Relaxed structures: TiTaO4

In TiTaO4, every Ti atom was replaced by Ru or Ir. Each began in the structure of TiTaO4, and the atoms and the lattice relaxed within its symmetry.

RuTaO4 (I41md), spin-polarized, relaxed in HSE06:
{"group": "I4_1md", "cell": {"a": 6.717, "c": 5.951}, "sites": [["O", "8b", 0, 0.2003, 0.4899], ["O", "8b", 0, 0.2065, 0.0098], ["Ru", "4a", 0, 0, 0.7523], ["Ta", "4a", 0, 0, 0.2344]]}

IrTaO4 (I41md), relaxed in PBEsol:
{"group": "I4_1md", "cell": {"a": 6.774, "c": 5.874}, "sites": [["Ir", "4a", 0, 0, 0.7527], ["O", "8b", 0, 0.1981, 0.492], ["O", "8b", 0, 0.2093, 0.0099], ["Ta", "4a", 0, 0, 0.2297]]}

IrTaO4 (I41md), relaxed in HSE06:
{"group": "I4_1md", "cell": {"a": 6.735, "c": 5.966}, "sites": [["Ir", "4a", 0, 0, 0.7513], ["O", "8b", 0, 0.1978, 0.4904], ["O", "8b", 0, 0.2039, 0.0104], ["Ta", "4a", 0, 0, 0.2333]]}
